Relaxed structures: InGa3AlSb5

In InGa3AlSb5, one Sb atom in 15 (next to 1 Ga and 3 In) was replaced by Si, Sn or Te. All runs used one cell of 30 atoms, in which the atoms and the lattice relaxed.

InGa3AlSb5 (Cm), relaxed in revTPSS (VASP):
{"group": "Cm", "cell": {"a": 7.616, "b": 4.406, "c": 18.184, "beta": 98.0}, "sites": [["Al", "2a", 0.0991, 0.5, 0.7978], ["Ga", "2a", 0.2003, 0, 0.6016], ["Ga", "2a", 0.3022, 0.5, 0.4074], ["Ga", "2a", 0.4981, 0.5, 0.9939], ["In", "2a", 0.3992, 0, 0.198], ["Sb", "2a", 0.0496, 0.5, 0.6492], ["Sb", "2a", 0.1515, 0, 0.4544], ["Sb", "2a", 0.2538, 0.5, 0.2603], ["Sb", "2a", 0.3475, 0, 0.0414], ["Sb", "2a", 0.4487, 0.5, 0.8461]]}

Si substituting for Sb (next to 1 Ga and 3 In) in InGa3AlSb5 (Cm), 1 in 15, relaxed in PBE (VASP):
30
Lattice="6.6573 -3.8489 0.0184 6.6528 3.841 0.0368 2.2927 1.3237 18.0288" pbc="T T T"
Sb 6.643 -1.293 0.837
Sb 4.423 2.553 0.837
Sb 8.859 2.551 0.851
In 6.672 -1.083 3.704
In 4.619 2.474 3.704
In 8.723 2.472 3.72
Sb 2.221 1.283 4.631
Si 6.656 1.279 4.718
Sb 11.095 1.276 4.668
Ga 6.701 1.305 7.151
Ga 2.263 1.307 7.302
Ga 11.137 1.301 7.339
Sb 4.496 0.032 8.144
Sb 8.887 0.03 8.162
Sb 6.69 3.835 8.162
Ga 4.5 0.034 10.83
Ga 8.923 0.032 10.848
Ga 6.71 3.865 10.848
Sb 6.706 -1.262 11.708
Sb 11.138 -1.257 11.726
Sb 8.926 2.589 11.731
Al 6.722 -1.249 14.409
Al 11.157 -1.25 14.427
Al 8.939 2.597 14.435
Sb 8.935 -2.531 15.286
Sb 6.711 1.311 15.282
Sb 11.154 1.308 15.305
Ga 6.732 1.322 17.99
Ga 11.156 1.318 18.01
Ga 8.94 5.156 18.01

Si substituting for Sb (next to 1 Ga and 3 In) in InGa3AlSb5 (Cm), 1 in 15, relaxed in revTPSS (VASP):
30
Lattice="6.5613 -3.7936 0.0143 6.5566 3.7855 0.0286 2.2439 1.2955 17.8213" pbc="T T T"
Sb 6.547 -1.274 0.823
Sb 4.359 2.516 0.823
Sb 8.73 2.513 0.831
In 6.571 -1.065 3.654
In 4.552 2.433 3.654
In 8.587 2.43 3.664
Sb 2.186 1.262 4.576
Sb 10.931 1.257 4.605
Si 6.558 1.259 4.687
Ga 6.603 1.285 7.089
Ga 2.226 1.286 7.208
Ga 10.972 1.28 7.236
Sb 4.425 0.028 8.047
Sb 8.761 0.025 8.064
Sb 6.591 3.784 8.064
Ga 4.423 0.026 10.695
Ga 8.785 0.024 10.712
Ga 6.602 3.805 10.712
Sb 6.599 -1.248 11.563
Sb 10.968 -1.246 11.577
Sb 8.787 2.546 11.582
Al 6.609 -1.239 14.236
Al 4.42 2.553 14.236
Al 8.795 2.551 14.259
Sb 8.792 -2.502 15.114
Sb 6.601 1.284 15.111
Sb 10.979 1.28 15.128
Ga 6.616 1.293 17.775
Ga 10.978 1.288 17.79
Ga 8.793 5.072 17.79

Sn substituting for Sb (next to 1 Ga and 3 In) in InGa3AlSb5 (Cm), 1 in 15, relaxed in PBE (VASP):
30
Lattice="6.6906 -3.8722 0.013 6.6825 3.8581 0.0259 2.2809 1.3169 18.208" pbc="T T T"
Sb 6.674 -1.32 0.77
Sb 11.118 -1.3 0.783
Sb 8.903 2.562 0.777
In 6.71 -1.241 3.63
In 4.514 2.564 3.63
In 8.89 2.554 3.639
Sb 2.231 1.282 4.711
Sb 11.142 1.282 4.737
Sn 6.679 1.278 4.778
Ga 2.265 1.307 7.408
Ga 6.732 1.309 7.423
Ga 11.18 1.298 7.434
Sb 4.495 0.017 8.28
Sb 8.947 0.01 8.301
Sb 6.715 3.876 8.301
Ga 4.495 0.017 10.973
Ga 8.965 0.009 10.99
Ga 13.413 0.02 11.003
Sb 6.725 -1.266 11.844
Sb 4.498 2.589 11.844
Sb 8.945 2.586 11.849
Al 6.731 -1.267 14.546
Al 4.501 2.595 14.546
Al 8.955 2.592 14.552
Sb 2.266 1.306 15.39
Sb 6.726 1.305 15.415
Sb 11.179 1.3 15.416
Ga 6.74 1.313 18.125
Ga 11.176 1.304 18.123
Ga 8.951 5.159 18.123

Sn substituting for Sb (next to 1 Ga and 3 In) in InGa3AlSb5 (Cm), 1 in 15, relaxed in revTPSS (VASP):
30
Lattice="6.5895 -3.8147 0.0156 6.5806 3.7993 0.0312 2.2576 1.3034 17.9892" pbc="T T T"
Sb 6.571 -1.307 0.771
Sb 10.943 -1.28 0.787
Sb 8.759 2.517 0.774
In 6.614 -1.217 3.595
In 4.452 2.527 3.595
In 8.749 2.511 3.599
Sb 2.198 1.258 4.669
Sn 6.574 1.256 4.744
Sb 10.968 1.265 4.7
Ga 2.244 1.294 7.323
Ga 6.647 1.298 7.342
Ga 11.023 1.286 7.355
Sb 4.44 0.024 8.179
Sb 8.825 0.014 8.203
Sb 13.213 0.012 8.218
Ga 4.431 0.019 10.826
Ga 8.84 0.008 10.845
Ga 13.216 0.028 10.861
Sb 6.63 -1.24 11.695
Sb 8.812 2.548 11.698
Sb 4.44 2.552 11.695
Al 6.637 -1.239 14.371
Al 4.445 2.558 14.371
Al 8.823 2.554 14.374
Sb 2.24 1.29 15.21
Sb 11.017 1.284 15.241
Sb 6.633 1.29 15.258
Ga 6.647 1.298 17.927
Ga 11.013 1.286 17.901
Ga 8.819 5.085 17.901

Te substituting for Sb (next to 1 Ga and 3 In) in InGa3AlSb5 (Cm), 1 in 15, relaxed in PBE (VASP) (doubtful):
30
Lattice="6.729 -3.8711 -0.0035 6.7411 3.892 -0.0069 2.2329 1.2892 18.1615" pbc="T T T"
Sb 6.741 -1.267 0.7
Sb 4.512 2.594 0.7
Sb 8.97 2.594 0.691
In 6.728 -1.37 3.538
In 11.145 -1.238 3.534
In 9.041 2.634 3.532
Sb 2.246 1.295 4.74
Te 6.73 1.3 4.696
Sb 11.224 1.311 4.733
Ga 8.97 -2.576 7.443
Ga 11.222 1.307 7.44
Ga 6.725 1.297 7.514
Sb 4.469 -0.005 8.263
Sb 8.991 0.008 8.254
Sb 13.47 0.033 8.25
Ga 4.476 -0.001 10.969
Ga 8.969 0.005 10.957
Ga 13.457 0.016 10.954
Sb 6.728 -1.284 11.792
Sb 4.491 2.59 11.792
Sb 8.966 2.591 11.789
Al 6.723 -1.287 14.49
Al 4.486 2.588 14.49
Al 8.971 2.594 14.487
Sb 8.968 -2.577 15.338
Sb 6.73 1.3 15.345
Sb 11.221 1.306 15.335
Ga 8.959 -2.57 18.039
Ga 6.715 1.291 18.045
Ga 11.222 1.295 18.036

Te substituting for Sb (next to 1 Ga and 3 In) in InGa3AlSb5 (Cm), 1 in 15, relaxed in revTPSS (VASP):
30
Lattice="6.6475 -3.8233 0.002 6.6601 3.8452 0.004 2.228 1.2863 17.9201" pbc="T T T"
Sb 6.664 -1.246 0.691
Sb 4.464 2.564 0.691
Sb 8.85 2.556 0.685
In 6.652 -1.357 3.493
In 11.01 -1.214 3.495
In 8.942 2.609 3.491
Te 6.652 1.287 4.646
Sb 2.224 1.28 4.694
Sb 11.092 1.301 4.698
Ga 8.874 -2.537 7.37
Ga 6.654 1.288 7.428
Ga 11.099 1.299 7.372
Sb 4.428 0.003 8.165
Sb 8.889 0.018 8.151
Sb 13.319 0.035 8.153
Ga 4.437 0.008 10.837
Ga 8.871 0.012 10.816
Ga 13.305 0.023 10.818
Sb 6.66 -1.261 11.623
Sb 4.45 2.568 11.623
Sb 8.868 2.566 11.621
Al 6.662 -1.255 14.298
Al 4.456 2.566 14.298
Al 8.877 2.571 14.299
Sb 2.233 1.288 15.136
Sb 11.104 1.304 15.14
Sb 6.667 1.295 15.165
Ga 8.872 -2.518 17.798
Ga 6.651 1.286 17.833
Ga 11.115 1.288 17.8
